Relaxed structures: Ag2GeS3

Films of Ag2GeS3 with (100) faces were cut to different thicknesses. Each has the bulk's composition, and bare surfaces. The in-plane lattice was held at the bulk's, and all atoms relaxed.

Ag2GeS3 (Cmc21), relaxed in PBEsol (VASP):
{"group": "Cmc2_1", "cell": {"a": 11.669, "b": 6.896, "c": 6.428}, "sites": [["Ag", "8b", 0.1556, 0.1563, 0.4913], ["Ge", "4a", 0, 0.3365, 0.9591], ["S", "4a", 0, 0.355, 0.3248], ["S", "8b", 0.159, 0.1874, 0.8753]]}

The (100) surface of Ag2GeS3 (Cmc21), 5.8 Å film, relaxed in PBEsol (VASP):
12
Lattice="6.4275 0 0 0 6.8955 0 0 0 16.7095" pbc="T T F"
S 5.555 1.965 6.424
S 2.341 4.93 6.424
Ag 3.312 2.752 6.894
Ag 0.098 4.143 6.894
S 2.012 1.067 8.355
Ge 6.074 1.063 8.355
Ge 2.86 5.832 8.355
S 5.226 5.828 8.355
Ag 3.312 2.752 9.816
Ag 0.098 4.143 9.816
S 5.555 1.965 10.285
S 2.341 4.93 10.285

The (100) surface of Ag2GeS3 (Cmc21), 11.7 Å film, relaxed in PBEsol (VASP):
24
Lattice="6.4275 0 0 0 6.8955 0 0 0 22.5439" pbc="T T F"
S 5.608 2.054 6.45
S 2.394 4.841 6.45
Ag 3.378 2.722 7.144
Ag 0.164 4.173 7.144
Ge 6.113 1.112 8.345
Ge 2.899 5.784 8.345
S 2.035 1.004 8.363
S 5.249 5.892 8.363
S 5.578 2.144 10.212
Ag 3.108 2.381 10.187
Ag 6.322 4.515 10.187
S 2.364 4.751 10.212
S 2.364 1.303 12.332
S 5.578 5.592 12.332
Ag 6.322 1.067 12.357
Ag 3.108 5.828 12.357
Ge 2.899 2.336 14.199
S 5.249 2.444 14.181
S 2.035 4.451 14.181
Ge 6.113 4.56 14.199
Ag 0.164 0.726 15.4
Ag 3.378 6.17 15.4
S 2.394 1.394 16.094
S 5.608 5.502 16.094

The (100) surface of Ag2GeS3 (Cmc21), 17.5 Å film, relaxed in PBEsol (VASP):
36
Lattice="6.4275 0 0 0 6.8955 0 0 0 28.3783" pbc="T T F"
S 5.614 2.058 6.444
S 2.401 4.838 6.444
Ag 3.381 2.715 7.137
Ag 0.167 4.18 7.137
Ge 6.117 1.118 8.34
Ge 2.904 5.778 8.34
S 2.04 0.999 8.362
S 5.253 5.897 8.362
S 5.587 2.149 10.209
Ag 3.117 2.376 10.176
Ag 6.331 4.52 10.176
S 2.373 4.746 10.209
S 2.398 1.298 12.338
S 5.612 5.598 12.338
Ag 6.356 1.074 12.354
Ag 3.142 5.821 12.354
Ge 2.943 2.33 14.189
S 5.293 2.438 14.189
S 2.079 4.457 14.189
Ge 6.157 4.565 14.189
Ag 6.356 1.074 16.025
S 2.398 1.298 16.041
S 5.612 5.598 16.041
Ag 3.142 5.821 16.025
S 5.587 2.149 18.169
Ag 3.117 2.376 18.202
Ag 6.331 4.52 18.202
S 2.373 4.746 18.169
S 2.04 0.999 20.016
Ge 6.117 1.118 20.038
Ge 2.904 5.778 20.038
S 5.253 5.897 20.016
Ag 3.381 2.715 21.241
Ag 0.167 4.18 21.241
S 5.614 2.058 21.935
S 2.401 4.838 21.935
